Relaxed structures: Lu2YN3

Films of Lu2YN3 with (010) faces were cut to different thicknesses. Each has the bulk's composition, and bare surfaces. The in-plane lattice was held at the bulk's, and all atoms relaxed.

The (010) surface of Lu2YN3 (Immm), 4.8 Å film, relaxed in PBE:
12
Lattice="10.2069 0 0 0 3.401 0 0 0 15.4064" pbc="T T F"
Y 0 1.7 6.48
N 1.734 0 6.586
N 5.103 0 6.637
N 8.473 0 6.586
Lu 3.423 1.7 6.598
Lu 6.784 1.7 6.598
Lu 1.68 0 8.809
Lu 8.526 0 8.809
N 0 1.7 8.769
N 3.37 1.7 8.82
N 6.837 1.7 8.82
Y 5.103 0 8.927

The (010) surface of Lu2YN3 (Immm), 7.2 Å film, relaxed in PBE:
18
Lattice="10.2069 0 0 0 3.401 0 0 0 17.8129" pbc="T T F"
Y 0 1.7 6.527
N 1.733 0 6.588
N 5.103 0 6.565
N 8.474 0 6.588
Lu 3.407 1.7 6.585
Lu 6.8 1.7 6.585
Lu 1.691 0 8.906
Y 5.103 0 8.906
Lu 8.516 0 8.906
N 0 1.7 8.906
N 3.372 1.7 8.906
N 6.835 1.7 8.906
N 1.733 0 11.225
N 5.103 0 11.248
N 8.474 0 11.225
Lu 3.407 1.7 11.228
Lu 6.8 1.7 11.228
Y 0 1.7 11.286

The (010) surface of Lu2YN3 (Immm), 9.6 Å film, relaxed in PBE:
24
Lattice="10.2069 0 0 0 3.401 0 0 0 20.2193" pbc="T T F"
Y 0 1.7 6.513
N 1.736 0 6.592
N 5.103 0 6.586
N 8.471 0 6.592
Lu 3.413 1.7 6.588
Lu 6.794 1.7 6.588
Lu 1.702 0 8.893
Y 5.103 0 8.93
Lu 8.505 0 8.893
N 0 1.7 8.865
N 3.371 1.7 8.893
N 6.836 1.7 8.893
N 1.732 0 11.327
N 8.474 0 11.327
Y 0 1.7 11.289
Lu 3.402 1.7 11.326
Lu 6.805 1.7 11.326
N 5.103 0 11.354
Lu 1.69 0 13.632
Lu 8.517 0 13.632
N 0 1.7 13.634
N 3.368 1.7 13.627
N 6.839 1.7 13.627
Y 5.103 0 13.706
